Relaxed structures: Ga5ScN6

One point defect at a time was put into Ga5ScN6: N interstitial; O interstitial. The perfect cell has 24 atoms. Its lattice was held, and the atoms relaxed.

A neutral N interstitial in Ga5ScN6 (R3), 24-atom cell, spin-polarized, relaxed in r2SCAN:
25
Lattice="-2.8106 4.8681 0 2.8106 4.8681 0 -2.8106 1.6227 -10.3868" pbc="T T T"
Ga -1.953 9.828 -10.351
Ga -1.903 3.255 -10.312
Ga -1.847 6.564 -10.296
N -2.861 4.924 -9.833
N -2.831 8.187 -9.765
N -0.014 6.544 -9.652
Ga -2.91 4.965 -7.888
Ga -2.862 8.241 -7.844
Sc -0.064 6.59 -7.495
N -1.837 3.541 -7.229
N -2.16 6.58 -7.236
N -1.837 9.674 -7.069
Ga -1.828 3.559 -5.321
Ga -2.187 6.584 -5.329
N -0.256 6.915 -5.243
Ga -1.75 9.508 -5.151
N -0.126 3.246 -4.54
N -2.771 4.97 -4.492
N 0.21 6.104 -4.253
Ga -2.812 4.919 -2.533
Sc -0.023 3.278 -2.449
Ga 0.007 6.49 -2.38
N -2.009 3.293 -1.901
N -1.835 6.43 -1.872
N 1.018 4.962 -1.835

A neutral N interstitial in Ga5ScN6 (R3), 24-atom cell, spin-polarized, relaxed in PBEsol:
25
Lattice="-2.8076 4.863 0 2.8076 4.863 0 -2.8076 1.621 -10.3822" pbc="T T T"
Ga -1.902 3.252 -10.307
Ga -1.844 6.557 -10.291
Ga -1.951 9.819 -10.348
N -2.858 4.919 -9.827
N -2.827 8.178 -9.761
N -0.013 6.537 -9.64
Ga -2.912 4.96 -7.885
Ga -2.858 8.235 -7.842
Sc -0.065 6.584 -7.491
N -1.839 3.532 -7.229
N -2.152 6.573 -7.235
N -1.841 9.671 -7.06
Ga -1.823 3.558 -5.321
Ga -2.19 6.575 -5.33
N -0.252 6.901 -5.246
Ga -1.748 9.494 -5.142
N -0.128 3.236 -4.529
N -2.765 4.963 -4.486
N 0.208 6.098 -4.257
Ga -2.807 4.916 -2.53
Sc -0.024 3.275 -2.449
Ga 0.009 6.483 -2.388
N -2.002 3.291 -1.902
N -1.835 6.431 -1.87
N 1.015 4.951 -1.836

A neutral O interstitial in Ga5ScN6 (R3), 24-atom cell, relaxed in r2SCAN:
25
Lattice="-2.8106 4.8681 0 2.8106 4.8681 0 -2.8106 1.6227 -10.3868" pbc="T T T"
N -2.8 4.87 -9.886
N 0.001 6.501 -9.78
N -2.813 8.114 -9.7
Ga -2.793 4.876 -7.909
Ga -2.791 8.112 -7.757
Sc 0.017 6.485 -7.748
N -1.819 3.368 -7.156
N -1.979 6.465 -7.184
N -1.772 9.646 -7.194
Ga -2.188 3.29 -5.289
Ga -1.802 6.385 -5.255
Ga -1.748 9.816 -5.255
N 0.011 6.417 -4.662
N -2.797 4.946 -4.549
N -2.171 8.107 -4.517
O -0.755 3.168 -4.17
Ga -2.799 4.864 -2.581
Ga 0.014 6.506 -2.64
Sc 0.045 3.248 -2.386
N -2.039 3.239 -1.904
N 1.015 5.029 -1.937
N -1.772 6.351 -1.937
Ga 0.962 4.94 -0.015
Ga -1.824 6.441 -0.018
Ga 0.871 8.104 -0.004

A neutral O interstitial in Ga5ScN6 (R3), 24-atom cell, relaxed in PBEsol:
25
Lattice="-2.8076 4.863 0 2.8076 4.863 0 -2.8076 1.621 -10.3822" pbc="T T T"
N -2.796 4.862 -9.883
N 0.002 6.492 -9.772
N -2.808 8.102 -9.695
Ga -2.787 4.868 -7.909
Ga -2.785 8.1 -7.754
Sc 0.019 6.477 -7.748
N -1.818 3.357 -7.156
N -1.968 6.455 -7.185
N -1.771 9.638 -7.195
Ga -2.191 3.286 -5.29
Ga -1.803 6.38 -5.254
Ga -1.75 9.805 -5.256
N 0.011 6.414 -4.655
N -2.799 4.943 -4.547
N -2.185 8.098 -4.512
O -0.76 3.211 -4.15
Ga -2.794 4.854 -2.581
Ga 0.015 6.498 -2.641
Sc 0.047 3.242 -2.377
N -2.029 3.232 -1.903
N 1.014 5.018 -1.938
N -1.771 6.343 -1.939
Ga 0.963 4.932 -0.016
Ga -1.821 6.431 -0.019
Ga 0.872 8.092 -0.003
